Relaxed structures: CoPt2Pd

In CoPt2Pd, one Pd atom in 8 was replaced by Mn or Au. All runs used one cell of 32 atoms, in which the atoms and the lattice relaxed.

CoPt2Pd (P4/mmm), spin-polarized, relaxed in r2SCAN:
{"group": "P4/mmm", "cell": {"a": 2.717, "c": 7.7}, "sites": [["Co", "1a", 0, 0, 0], ["Pd", "1b", 0, 0, 0.5], ["Pt", "2h", 0.5, 0.5, 0.2317]]}

Mn substituting for Pd in CoPt2Pd (P4/mmm), 1 in 8, spin-polarized, relaxed in r2SCAN:
{"group": "I4/mmm", "cell": {"a": 7.699, "c": 15.345}, "sites": [["Co", "4d", 0, 0.5, 0.25], ["Co", "4e", 0, 0, 0.2499], ["Co", "8f", 0.25, 0.25, 0.25], ["Mn", "2a", 0, 0, 0], ["Pd", "2b", 0, 0, 0.5], ["Pd", "4c", 0, 0.5, 0], ["Pd", "8h", 0.2472, 0.2472, 0], ["Pt", "16n", 0, 0.2493, 0.1338], ["Pt", "16n", 0, 0.2506, 0.3664]]}

Au substituting for Pd in CoPt2Pd (P4/mmm), 1 in 8, spin-polarized, relaxed in r2SCAN:
{"group": "I4/mmm", "cell": {"a": 7.705, "c": 15.418}, "sites": [["Au", "2a", 0, 0, 0], ["Co", "4d", 0, 0.5, 0.25], ["Co", "4e", 0, 0, 0.2501], ["Co", "8f", 0.25, 0.25, 0.25], ["Pd", "2b", 0, 0, 0.5], ["Pd", "4c", 0, 0.5, 0], ["Pd", "8h", 0.2482, 0.2482, 0.5], ["Pt", "16n", 0, 0.2498, 0.3658], ["Pt", "16n", 0, 0.2514, 0.1351]]}
